Relaxed structures: YHfFe2Co2

In YHfFe2Co2, every Hf atom was replaced by Ti or Zr. Each began in the structure of YHfFe2Co2, and the atoms and the lattice relaxed within its symmetry.

YTiFe2Co2 (Imm2), held on the lattice of YHfFe2Co2, spin-polarized, relaxed in PBE (VASP) (doubtful):
{"group": "Imm2", "cell": {"a": 4.915, "b": 5.155, "c": 6.999}, "sites": [["Co", "4d", 0, 0.2493, 0.8735], ["Fe", "4c", 0.2481, 0, 0.1209], ["Ti", "2b", 0, 0.5, 0.26], ["Y", "2a", 0, 0, 0.5013]]}
